Relaxed structures: Ni4B3

Biaxial strain was applied to Ni4B3 in the (100) plane. Positive strain is tensile. The atoms and the rest of the lattice relaxed, so that the only stress is the imposed one.

Ni4B3 (C2/c), relaxed in PBE (VASP):
{"group": "C2/c", "cell": {"a": 6.375, "b": 4.895, "c": 7.847, "beta": 102.14}, "sites": [["B", "4e", 0, 0.0794, 0.75], ["B", "8f", 0.2336, 0.0779, 0.94], ["Ni", "8f", 0.0452, 0.2479, 0.4925], ["Ni", "8f", 0.2061, 0.4294, 0.7902]]}

Ni4B3 (C2/c), -2% biaxial strain in the (100) plane, relaxed in PBE (VASP):
{"group": "C2/c", "cell": {"a": 6.486, "b": 4.798, "c": 7.69, "beta": 102.62}, "sites": [["B", "4e", 0, 0.0677, 0.75], ["B", "8f", 0.2325, 0.0783, 0.9418], ["Ni", "8f", 0.0427, 0.2473, 0.4827], ["Ni", "8f", 0.2014, 0.4282, 0.7865]]}

Ni4B3 (C2/c), -1% biaxial strain in the (100) plane, relaxed in PBE (VASP):
{"group": "C2/c", "cell": {"a": 6.429, "b": 4.847, "c": 7.769, "beta": 102.39}, "sites": [["B", "4e", 0, 0.0727, 0.75], ["B", "8f", 0.2331, 0.0782, 0.9409], ["Ni", "8f", 0.044, 0.2475, 0.4874], ["Ni", "8f", 0.2036, 0.4288, 0.7883]]}

Ni4B3 (C2/c), +1% biaxial strain in the (100) plane, relaxed in PBE (VASP):
{"group": "C2/c", "cell": {"a": 6.325, "b": 4.944, "c": 7.926, "beta": 101.92}, "sites": [["B", "4e", 0, 0.0865, 0.75], ["B", "8f", 0.2339, 0.0773, 0.939], ["Ni", "8f", 0.0462, 0.2486, 0.4974], ["Ni", "8f", 0.2086, 0.4298, 0.7919]]}

Ni4B3 (C2/c), +2% biaxial strain in the (100) plane, relaxed in PBE (VASP):
{"group": "C2/c", "cell": {"a": 6.278, "b": 4.993, "c": 8.004, "beta": 101.82}, "sites": [["B", "4e", 0, 0.0927, 0.75], ["B", "8f", 0.2341, 0.0765, 0.9381], ["Ni", "8f", 0.0471, 0.2493, 0.5015], ["Ni", "8f", 0.2108, 0.4298, 0.7934]]}

Ni4B3 (C2/c), +2% biaxial strain in the (100) plane, other dimensions held, relaxed in PBE (VASP):
{"group": "C2/c", "cell": {"a": 6.381, "b": 4.993, "c": 8.004, "beta": 102.37}, "sites": [["B", "4e", 0, 0.092, 0.75], ["B", "8f", 0.2333, 0.0769, 0.9385], ["Ni", "8f", 0.0464, 0.2491, 0.5002], ["Ni", "8f", 0.2106, 0.4301, 0.7928]]}
